B4P2AsSb (Pmm2)

The starting structure is that of B2PAs (P-4m2), with half of the As replaced by Sb in one ordered arrangement.

Method
We optimised the atoms and lattice with plane-wave r2SCAN in VASP, keeping the symmetry. We then ran the hybrid PBEsol0 (PySCF) on the result. For comparison we relaxed it with PBEsol (VASP).

Computing times, on virtual CPUs of a shared AMD EPYC server
Method | k-points | One run
r2SCAN (VASP) | 8×4×5 | not given
r2SCAN (GPAW) | 8×4×5 | 1.7 min on 2 CPUs
PBEsol (VASP) | 8×4×5 | not given
GLLB-SC (GPAW) | 8×4×5 | 59 s on 2 CPUs
PBEsol0 (PySCF) | 4×2×3 | not given
One run is the wall time to compute the 8-atom cell from scratch, at fixed geometry with those k-points, plus any analysis of its bands, orbitals and charges, which differs between methods.

The formation energy's elemental references include orthorhombic P.

Structure
data_B4P2AsSb
_symmetry_space_group_name_H-M 'Pmm2'
_symmetry_Int_Tables_number 25
_cell_length_a 3.368
_cell_length_b 6.745
_cell_length_c 4.794
_cell_angle_alpha 90
_cell_angle_beta 90
_cell_angle_gamma 90
loop_
_atom_site_label
_atom_site_fract_x
_atom_site_fract_y
_atom_site_fract_z
B1 0 0 0.2471
B2 0.5 0.2348 0.7735
B3 0 0.5 0.2042
P1 0 0.2428 0.0001
As1 0.5 0 0.5036
Sb1 0.5 0.5 0.4979

Properties
Property | Method and value
Band gap (eV) | r2SCAN gives 0.81, PBEsol0 gives 2.06, PBEsol gives 0.56
Formation energy (eV/atom) | r2SCAN gives −0.100, PBEsol gives −0.049
Volume per atom (Å³) | r2SCAN gives 13.61, PBEsol gives 13.49
Bulk modulus (GPa) | PBEsol gives 143

In r2SCAN the gap is indirect; the valence edge is mainly B p and Sb p.

Stability
At 0 K, r2SCAN finds no imaginary vibration at the zone centre.